Trigonal CuInS2 from first principles

CuInS2 was built from AgInS2 (R-3m) by replacing Ag by Cu.

We optimised the atoms and lattice with plane-wave r2SCAN in VASP, keeping the symmetry. For comparison we relaxed it with PBEsol (VASP) and the machine-learned potential SevenNet-l3i5.

Computing times, on virtual CPUs of a shared server
Method | k-points | One run
r2SCAN (VASP) | 12×12×12 | not given
r2SCAN (GPAW) | 12×12×12 | 6.6 min on 8 CPUs
PBEsol (VASP) | 12×12×12 | not given
revTPSS (VASP) | 12×12×12 | not given
SevenNet-l3i5 | n/a | under 1 s on 1 CPU
One run is the wall time to compute the 4-atom cell from scratch, at fixed geometry with those k-points, plus any analysis of its bands, orbitals and charges, which differs between methods.

A machine-learned potential finds that this structure, once disturbed, distorts and gains at least 88 meV per atom. The density of states is a broadened average over interpolated bands, and can be 20% or more from the value at the Fermi level itself. The orbitals' densities at the program's own Fermi level add up to more than the r2SCAN density of states. Two such values in three are over 10% too low, and some by half. The formation energy's elemental references include the S8 molecule. The Fermi velocity is from interpolated bands, which at times puts it 10 to 20% too low.

The crystal is trigonal, R-3m (No. 166, hexagonal axes), with a = 3.703 Å, c = 17.861 Å. Its sites are S 6c (0, 0, 0.2451); Cu 3b (0, 0, 1/2); In 3a (0, 0, 0).

Property | r2SCAN | PBEsol | SevenNet-l3i5
Formation energy (eV/atom) | −0.468 | −0.365 | −0.309
Volume per atom (Å³) | 17.67 | 17.10 | 17.86
Density of states at E_F (states/eV per atom) | 0.25 | 0.37 | n/a
Highest phonon at Γ (cm⁻¹) | n/a | 259 | 240
Mean Fermi velocity (10⁵ m/s) | 3.3 | 3.9 | n/a

It has no band gap in r2SCAN, and the states at the Fermi level are mainly Cu d and S p.

A sample of this composition has been made, with a cell that fits I-42d (quoted by Xiong et al., 2025).

At 0 K, PBEsol finds no imaginary vibration at the zone centre, though local-orbital PBE in the program CP2K finds it unstable against strain.